Relaxed structures: HfS

In HfS, one S atom in 18 was replaced by O or Cl. All runs used one cell of 36 atoms, in which the atoms and the lattice relaxed.

HfS (P-6m2), relaxed in r2SCAN+rVV10:
{"group": "P-6m2", "cell": {"a": 3.381, "c": 3.429}, "sites": [["Hf", "1b", 0, 0, 0.5], ["S", "1c", "1/3", "2/3", 0]]}

HfS (P-6m2), relaxed in HSE06:
{"group": "P-6m2", "cell": {"a": 3.386, "c": 3.431}, "sites": [["Hf", "1b", 0, 0, 0.5], ["S", "1c", "1/3", "2/3", 0]]}

HfS (P-6m2), relaxed in HISS:
{"group": "P-6m2", "cell": {"a": 3.378, "c": 3.425}, "sites": [["Hf", "1b", 0, 0, 0.5], ["S", "1c", "1/3", "2/3", 0]]}

O substituting for S in HfS (P-6m2), 1 in 18, relaxed in r2SCAN:
{"group": "R3m", "cell": {"a": 10.125, "c": 20.509}, "sites": [["Hf", "9b", 0.2138, 0.1069, 0.6132], ["Hf", "9b", 0.2144, 0.1072, 0.7756], ["Hf", "9b", 0.2218, 0.4437, 0.9444], ["Hf", "9b", 0.2219, 0.4438, 0.7782], ["Hf", "9b", 0.2221, 0.4441, 0.6109], ["Hf", "9b", 0.2221, 0.4442, 0.1111], ["O", "3a", 0, 0, 0.6939], ["S", "3a", 0, 0, 0.028], ["S", "3a", 0, 0, 0.195], ["S", "3a", 0, 0, 0.3609], ["S", "3a", 0, 0, 0.5276], ["S", "3a", 0, 0, 0.8607], ["S", "18c", 0.0007, 0.3321, 0.6945], ["S", "18c", 0.0008, 0.3324, 0.5278]]}

O substituting for S in HfS (P-6m2), 1 in 18, relaxed in PBEsol:
{"group": "R3m", "cell": {"a": 10.023, "c": 20.348}, "sites": [["Hf", "9b", 0.2139, 0.107, 0.6132], ["Hf", "9b", 0.2145, 0.1073, 0.7756], ["Hf", "9b", 0.2218, 0.4436, 0.9444], ["Hf", "9b", 0.222, 0.4439, 0.7782], ["Hf", "9b", 0.2221, 0.4443, 0.111], ["Hf", "9b", 0.2222, 0.4443, 0.611], ["O", "3a", 0, 0, 0.6939], ["S", "3a", 0, 0, 0.0281], ["S", "3a", 0, 0, 0.195], ["S", "3a", 0, 0, 0.3608], ["S", "3a", 0, 0, 0.5274], ["S", "3a", 0, 0, 0.861], ["S", "18c", 0.0007, 0.3325, 0.6945], ["S", "18c", 0.0009, 0.3323, 0.5278]]}

O substituting for S in HfS (P-6m2), 1 in 18, relaxed in r2SCAN+rVV10:
{"group": "R3m", "cell": {"a": 10.09, "c": 20.466}, "sites": [["Hf", "9b", 0.2138, 0.1069, 0.9466], ["Hf", "9b", 0.2144, 0.1072, 0.109], ["Hf", "9b", 0.2218, 0.4437, 0.2777], ["Hf", "9b", 0.2219, 0.4438, 0.1115], ["Hf", "9b", 0.2221, 0.4442, 0.9443], ["Hf", "9b", 0.2221, 0.4442, 0.4444], ["O", "3a", 0, 0, 0.0271], ["S", "3a", 0, 0, 0.1941], ["S", "3a", 0, 0, 0.3614], ["S", "3a", 0, 0, 0.5283], ["S", "3a", 0, 0, 0.6942], ["S", "3a", 0, 0, 0.8609], ["S", "18c", 0.0007, 0.3322, 0.0278], ["S", "18c", 0.0008, 0.3324, 0.8611]]}

O substituting for S in HfS (P-6m2), 1 in 18, relaxed in HSE06:
{"group": "R3m", "cell": {"a": 10.104, "c": 20.483}, "sites": [["Hf", "9b", 0.2138, 0.1069, 0.9466], ["Hf", "9b", 0.2149, 0.1074, 0.1091], ["Hf", "9b", 0.2219, 0.4437, 0.2777], ["Hf", "9b", 0.2219, 0.4438, 0.1116], ["Hf", "9b", 0.2221, 0.4442, 0.9443], ["Hf", "9b", 0.2221, 0.4442, 0.4444], ["O", "3a", 0, 0, 0.0261], ["S", "3a", 0, 0, 0.1941], ["S", "3a", 0, 0, 0.3614], ["S", "3a", 0, 0, 0.5283], ["S", "3a", 0, 0, 0.6943], ["S", "3a", 0, 0, 0.8609], ["S", "18c", 0.0007, 0.3323, 0.0278], ["S", "18c", 0.0007, 0.3323, 0.8612]]}

Cl substituting for S in HfS (P-6m2), 1 in 18, relaxed in r2SCAN:
{"group": "R3m", "cell": {"a": 10.177, "c": 20.63}, "sites": [["Cl", "3a", 0, 0, 0.6945], ["Hf", "9b", 0.2206, 0.4412, 0.4459], ["Hf", "9b", 0.2207, 0.4413, 0.2764], ["Hf", "9b", 0.2219, 0.111, 0.4446], ["Hf", "9b", 0.222, 0.111, 0.2778], ["Hf", "9b", 0.222, 0.444, 0.6111], ["Hf", "9b", 0.222, 0.4441, 0.7776], ["S", "3a", 0, 0, 0.0276], ["S", "3a", 0, 0, 0.1941], ["S", "3a", 0, 0, 0.3612], ["S", "3a", 0, 0, 0.5284], ["S", "3a", 0, 0, 0.8608], ["S", "18c", 0.0006, 0.3338, 0.8611], ["S", "18c", 0.0011, 0.3339, 0.3611]]}

Cl substituting for S in HfS (P-6m2), 1 in 18, relaxed in PBEsol:
{"group": "R3m", "cell": {"a": 10.07, "c": 20.464}, "sites": [["Cl", "3a", 0, 0, 0.6945], ["Hf", "9b", 0.2209, 0.4418, 0.4456], ["Hf", "9b", 0.221, 0.4419, 0.2767], ["Hf", "9b", 0.2219, 0.1109, 0.4445], ["Hf", "9b", 0.2219, 0.111, 0.2778], ["Hf", "9b", 0.222, 0.444, 0.6111], ["Hf", "9b", 0.222, 0.4441, 0.7776], ["S", "3a", 0, 0, 0.0277], ["S", "3a", 0, 0, 0.1941], ["S", "3a", 0, 0, 0.3612], ["S", "3a", 0, 0, 0.5282], ["S", "3a", 0, 0, 0.861], ["S", "18c", 0.0005, 0.3338, 0.8611], ["S", "18c", 0.0008, 0.3336, 0.3611]]}

Cl substituting for S in HfS (P-6m2), 1 in 18, relaxed in r2SCAN+rVV10:
{"group": "R3m", "cell": {"a": 10.141, "c": 20.584}, "sites": [["Cl", "3a", 0, 0, 0.6945], ["Hf", "9b", 0.2207, 0.4414, 0.4458], ["Hf", "9b", 0.2208, 0.4415, 0.2765], ["Hf", "9b", 0.2219, 0.111, 0.4446], ["Hf", "9b", 0.222, 0.111, 0.2778], ["Hf", "9b", 0.222, 0.4441, 0.6111], ["Hf", "9b", 0.222, 0.4441, 0.7776], ["S", "3a", 0, 0, 0.0276], ["S", "3a", 0, 0, 0.1942], ["S", "3a", 0, 0, 0.3612], ["S", "3a", 0, 0, 0.5283], ["S", "3a", 0, 0, 0.8609], ["S", "18c", 0.0006, 0.3338, 0.8611], ["S", "18c", 0.001, 0.3338, 0.3611]]}

Cl substituting for S in HfS (P-6m2), 1 in 18, relaxed in HSE06:
{"group": "R3m", "cell": {"a": 10.16, "c": 20.584}, "sites": [["Cl", "3a", 0, 0, 0.0278], ["Hf", "9b", 0.2207, 0.4414, 0.7791], ["Hf", "9b", 0.2207, 0.4415, 0.6098], ["Hf", "9b", 0.2219, 0.111, 0.7779], ["Hf", "9b", 0.222, 0.111, 0.6111], ["Hf", "9b", 0.222, 0.444, 0.9444], ["Hf", "9b", 0.222, 0.4441, 0.1109], ["S", "3a", 0, 0, 0.1942], ["S", "3a", 0, 0, 0.361], ["S", "3a", 0, 0, 0.5275], ["S", "3a", 0, 0, 0.6945], ["S", "3a", 0, 0, 0.8616], ["S", "18c", 0.0006, 0.3339, 0.1944], ["S", "18c", 0.001, 0.3338, 0.6944]]}

Cl substituting for S in HfS (P-6m2), 1 in 18, relaxed in HISS:
{"group": "R3m", "cell": {"a": 10.138, "c": 20.555}, "sites": [["Cl", "3a", 0, 0, 0.0278], ["Hf", "9b", 0.2206, 0.4413, 0.7792], ["Hf", "9b", 0.2207, 0.4414, 0.6098], ["Hf", "9b", 0.222, 0.111, 0.7779], ["Hf", "9b", 0.222, 0.111, 0.6111], ["Hf", "9b", 0.222, 0.4441, 0.9444], ["Hf", "9b", 0.2221, 0.4441, 0.1109], ["S", "3a", 0, 0, 0.1942], ["S", "3a", 0, 0, 0.361], ["S", "3a", 0, 0, 0.5275], ["S", "3a", 0, 0, 0.6945], ["S", "3a", 0, 0, 0.8616], ["S", "18c", 0.0006, 0.3339, 0.1944], ["S", "18c", 0.0011, 0.3338, 0.6944]]}
